Relaxed structures: LaTeSe2O

Films of LaTeSe2O were cut with (100) or (101) faces. Each has the bulk's composition, and bare surfaces. Indices refer to the conventional cell of the ordered crystal (P4/nmm). The in-plane lattice was held at the bulk's, and all atoms relaxed.

The (100) surface of LaTeSe2O (P4/nmm), 8.2 Å film, relaxed in r2SCAN (VASP):
20
Lattice="4.1443 0 0 0 13.9341 0 0 0 19.1562" pbc="T T F"
Se 0 2.57 6.123
Te 0 5.009 6.352
O 2.072 13.216 6.613
Se 0 8.839 6.753
La 0 12.199 6.928
La 2.072 0.998 8.236
Se 2.072 5.51 8.474
O 0 13.792 8.561
Te 2.072 8.608 8.657
Se 2.072 11.151 9.1
Se 0 2.783 10.056
Te 0 5.326 10.499
O 2.072 0.142 10.595
Se 0 8.424 10.683
La 0 12.936 10.92
La 2.072 1.735 12.228
Se 2.072 5.095 12.403
O 0 0.718 12.543
Te 2.072 8.925 12.804
Se 2.072 11.364 13.033

The (100) surface of LaTeSe2O (P4/nmm), 8.2 Å film, relaxed in PBEsol (GPAW):
20
Lattice="4.1028 0 0 0 13.7192 0 0 0 19.1562" pbc="T T F"
Se 0 2.673 6.23
Te 0 5.137 6.442
O 2.051 12.995 6.639
Se 0 8.49 6.728
La 0 11.974 6.972
La 2.051 0.999 8.25
Se 2.051 5.451 8.475
Te 2.051 8.357 8.625
O 0 13.575 8.571
Se 2.051 10.935 9.091
Se 0 2.784 10.065
Te 0 5.362 10.531
O 2.051 0.144 10.585
Se 0 8.269 10.681
La 0 12.72 10.906
La 2.051 1.746 12.184
Se 2.051 5.229 12.428
O 0 0.724 12.517
Te 2.051 8.582 12.714
Se 2.051 11.046 12.926

The (101) surface of LaTeSe2O (P4/nmm), 7.9 Å film, relaxed in r2SCAN (VASP):
20
Lattice="14.5373 0 0 0 4.1443 0 0 0 19.7592" pbc="T T F"
Se 4.79 0 6.681
La 12.17 2.072 6.856
O 13.159 0 7.007
Te 7.306 0 7.332
Se 1.415 2.072 7.551
Se 10.045 0 7.964
Te 3.722 2.072 8.438
O 12.81 2.072 8.965
La 14.015 0 9.239
Se 6.95 2.072 9.317
Se 3.413 0 10.442
La 10.884 2.072 10.52
O 12.09 0 10.794
Te 6.64 0 11.321
Se 0.317 2.072 11.795
Se 8.947 0 12.208
Te 3.056 2.072 12.428
O 11.74 2.072 12.752
La 12.729 0 12.903
Se 5.572 2.072 13.078

The (101) surface of LaTeSe2O (P4/nmm), 7.9 Å film, relaxed in PBEsol (GPAW):
20
Lattice="14.3195 0 0 0 4.1028 0 0 0 19.7592" pbc="T T F"
Se 4.683 0 6.714
La 11.993 2.051 6.871
O 12.98 0 7.02
Te 7.212 0 7.342
Se 1.382 2.051 7.607
Se 9.904 0 7.992
Te 3.716 2.051 8.471
O 12.616 2.051 8.972
La 13.826 0 9.251
Se 6.824 2.051 9.298
Se 3.383 0 10.461
La 10.701 2.051 10.508
O 11.911 0 10.787
Te 6.491 0 11.288
Se 0.303 2.051 11.767
Se 8.825 0 12.152
Te 2.995 2.051 12.417
O 11.547 2.051 12.739
La 12.534 0 12.889
Se 5.524 2.051 13.045
